Trigonal BaInPdCd from first principles

This crystal was built from BaMgPdZn (R3m) by replacing Zn by Cd, then replacing Mg by In.

The geometry is from r2SCAN (our DFT code, 500 eV cutoff) under symmetry constraints. Single-point runs followed with RPA@r2SCAN (VASP). Values from the hybrid HSE06 (our DFT code) and PBEsol (our DFT code) follow a separate relaxation.

Computing times, on virtual CPUs of a shared AMD EPYC server
Method | k-points | One run
r2SCAN (our DFT code) | 10×10×7 | 3 min on 1 CPU
r2SCAN (VASP) | 10×10×7 | not given
PBEsol (our DFT code) | 10×10×7 | 92 s on 1 CPU
r2SCAN+SOC (our DFT code) | 10×10×7 | 94 s on 12 CPUs
HSE06 (our DFT code) | 8×8×6 | 92 s on 4 CPUs
HSEsol (our DFT code) | 8×8×6 | 95 s on 4 CPUs
RPA@r2SCAN (VASP) | n/a | not given
One run is the wall time to compute the 4-atom cell from scratch, at fixed geometry with those k-points, plus any analysis of its bands, orbitals and charges, which differs between methods. The RPA's time for a cell covers about twenty starts of its program, on the primitive cell and several k-meshes, which count as one run.

The RPA's numerical error is about 5 meV per atom in a crystal with a clear gap and 15 in one without, or at times three times that, so it doesn't resolve smaller differences. HSE06 tends to make a metal's bands too wide and its moments too large, so a GGA is often nearer to measurement. The density of states is a broadened average over interpolated bands, and can be 20% or more from the value at the Fermi level itself.

The crystal is trigonal (R3m). Its primitive cell in extended XYZ format, in Å:
4
Lattice="-4.7954 0 0 -2.3977 4.1529 0 2.3977 -1.3843 -5.7787" pbc="T T T"
In -2.398 1.384 -2.415
Cd 0 0 -3.492
Pd -4.795 2.769 -2.633
Ba 0 0 -0.051

Formation energy (eV/atom): r2SCAN gives −0.531, HSE06 gives −0.566, PBEsol gives −0.458, RPA@r2SCAN gives −0.485
Volume per atom (Å³): r2SCAN gives 28.77, HSE06 gives 29.14, PBEsol gives 27.59
Bulk modulus (GPa): HSE06 gives 40, PBEsol gives 45
Density of states at E_F (states/eV per atom): r2SCAN gives 0.62, HSE06 gives 0.54, PBEsol gives 0.63
Shear modulus (GPa): HSE06 gives 18, PBEsol gives 19
Debye temperature from elasticity (K): HSE06 gives 178, PBEsol gives 181
Highest phonon at Γ (cm⁻¹): r2SCAN gives 150, HSE06 gives 147, PBEsol gives 158

It has no band gap in r2SCAN. It has none in HSE06 or HSEsol either. GAM in the program VASP disagrees on the formation energy, giving −0.257 eV/atom.

At 0 K, r2SCAN finds no imaginary vibration at the zone centre.